Ti2SiO (Cmmm)

This crystal was derived from Ti2SnO (Cmmm; itself made from ZrTi2O by substitution) by replacing Sn by Si.

Method
The geometry is from PBEsol (VASP, 520 eV cutoff) under symmetry constraints. Values from the machine-learned potential MACE-MPA-0 follow a separate relaxation.

Computing times, on virtual CPUs of a shared server
Method | k-points | One run
PBEsol (VASP) | 9×9×13 | 97 s on 1 CPU
TPSS (VASP) | 9×9×13 | 6.5 min on 1 CPU
MACE-MPA-0 | n/a | under 1 s on 1 CPU
One run is the wall time to compute the 4-atom cell from scratch, at fixed geometry with those k-points, plus any analysis of its bands, orbitals and charges, which differs between methods.

A machine-learned potential finds that this structure, once disturbed, distorts and gains at least 184 meV per atom. The density of states is a broadened average over interpolated bands, and can be 20% or more from the value at the Fermi level itself. The Fermi velocity is from interpolated bands, which at times puts it 10 to 20% too low.

Structure
Orthorhombic, Cmmm (No. 65), with a = 5.355 Å, b = 7.281 Å, c = 2.774 Å
O 2b (0, 1/2, 0)
Ti 4j (0, 0.307, 1/2)
Si 2a (0, 0, 0)

Properties
Property | PBEsol | MACE-MPA-0
Formation energy (eV/atom) | −1.321 | −1.171
Volume per atom (Å³) | 13.52 | 13.35
Density of states at E_F (states/eV per atom) | 0.35 | n/a
Mean Fermi velocity (10⁵ m/s) | 3.5 | n/a

It has no band gap in PBEsol, and the states at the Fermi level are mainly Ti d.

Stability
At 0 K, MACE-MPA-0 finds it unstable, with imaginary vibration at the zone centre (down to 132i cm⁻¹).